Crystal record: Cd2Zn6SeS5Te2 (Cm)

This crystal was modelled from CdZn3Se3Te (R3m; itself made from CdZn3Se4 by substitution) by rearranging the Se and Te atoms into a pattern of space group Imm2, then replacing 83.3% of the Se by S in an ordered pattern.

Method
The geometry is from HSE06 (VASP, 450 eV cutoff) under symmetry constraints. Values from r2SCAN (VASP) follow a separate relaxation.

Computing times, on virtual CPUs of a shared Intel Xeon server
Method | k-points | One run
HSE06 (VASP) | 2×2×2 | 5.7 min on 16 CPUs
r2SCAN (VASP) | 4×4×4 | 3.5 min on 16 CPUs
One run is the wall time to compute the 16-atom cell from scratch, at fixed geometry with those k-points, plus any analysis of its bands, orbitals and charges, which differs between methods. Semilocal runs correct the energies, forces and stresses of HSE06 (VASP) for a coarse k-mesh, and a single run's time leaves them out.

Spin-orbit coupling is left out of the properties listed below, though the crystal holds Te. The formation energy's elemental references include the S8 molecule. The HSE06 k-mesh is coarse, which can put its gap about 0.05 eV off.

Properties
Method | Band gap (eV) | Formation energy (eV/atom) | Volume per atom (Å³)
HSE06 | 1.42 | −0.755 | 23.82
r2SCAN | 0.94 | −0.764 | 23.49

In HSE06 the gap is direct in this ordered cell; the valence edge is mainly Te p; the conduction edge is mainly Zn s and S s. PBEsol in the program VASP disagrees on the band gap, giving 0.43 eV.

Stability
At 0 K, the machine-learned potential PET-OMat-S finds no imaginary vibration at the zone centre.

Structure
The crystal is monoclinic (Cm). Its primitive cell in POSCAR format:
Cd2Zn6SeS5Te2
1.0
4.0371 -2.3437 6.6431
-4.092 -2.3627 6.6291
-0.0002 -4.7123 -6.6383
Zn S Se Te Cd
6 5 1 2 2
Direct
0.4703 0.0213 0.9787
0.9914 0.5058 0.4942
0.9993 0.0025 0.5158
0.4918 0.4823 0.9869
0.9993 0.4842 0.9975
0.4918 0.0131 0.5177
0.3588 0.8935 0.6264
0.8563 0.4002 0.1297
0.3588 0.3736 0.1065
0.8563 0.8703 0.5998
0.3583 0.3721 0.6279
0.8799 0.3727 0.6273
0.3775 0.8732 0.1268
0.8603 0.8739 0.1261
0.9686 0.024 0.976
0.4811 0.5048 0.4952